Relaxed structures: TiSn3S7Se

In TiSn3S7Se, every Ti atom was replaced by V, Ge, Zr or Hf. Each began in the structure of TiSn3S7Se, and the atoms and the lattice relaxed within its symmetry.

GeSn3S7Se (P3m1), relaxed in PBE+D3(BJ) (VASP):
{"group": "P3m1", "cell": {"a": 3.627, "c": 23.349}, "sites": [["Ge", "1b", "1/3", "2/3", 0.6916], ["S", "1a", 0, 0, 0.1228], ["S", "1b", "1/3", "2/3", 0.3742], ["S", "1b", "1/3", "2/3", 0.8717], ["S", "1c", "2/3", "1/3", 0.2506], ["S", "1c", "2/3", "1/3", 0.5022], ["S", "1c", "2/3", "1/3", 0.7496], ["S", "1c", "2/3", "1/3", 0.9996], ["Se", "1a", 0, 0, 0.6277], ["Sn", "1a", 0, 0, 0.438], ["Sn", "1a", 0, 0, 0.9355], ["Sn", "1b", "1/3", "2/3", 0.1866]]}

HfSn3S7Se (P3m1), relaxed in PBE+D3(BJ) (VASP):
{"group": "P3m1", "cell": {"a": 3.664, "c": 23.464}, "sites": [["Hf", "1b", "1/3", "2/3", 0.6916], ["S", "1a", 0, 0, 0.1241], ["S", "1b", "1/3", "2/3", 0.3722], ["S", "1b", "1/3", "2/3", 0.8763], ["S", "1c", "2/3", "1/3", 0.0024], ["S", "1c", "2/3", "1/3", 0.2502], ["S", "1c", "2/3", "1/3", 0.4983], ["S", "1c", "2/3", "1/3", 0.7512], ["Se", "1a", 0, 0, 0.6222], ["Sn", "1a", 0, 0, 0.4352], ["Sn", "1a", 0, 0, 0.9393], ["Sn", "1b", "1/3", "2/3", 0.1871]]}

HfSn3S7Se (P3m1), held on the lattice of TiSn3S7Se, relaxed in PBE+D3(BJ) (VASP):
{"group": "P3m1", "cell": {"a": 3.616, "c": 23.343}, "sites": [["Hf", "1b", "1/3", "2/3", 0.6916], ["S", "1a", 0, 0, 0.1232], ["S", "1b", "1/3", "2/3", 0.3713], ["S", "1b", "1/3", "2/3", 0.8752], ["S", "1c", "2/3", "1/3", 0.0032], ["S", "1c", "2/3", "1/3", 0.2511], ["S", "1c", "2/3", "1/3", 0.4993], ["S", "1c", "2/3", "1/3", 0.7524], ["Se", "1a", 0, 0, 0.6212], ["Sn", "1a", 0, 0, 0.4352], ["Sn", "1a", 0, 0, 0.9391], ["Sn", "1b", "1/3", "2/3", 0.1871]]}
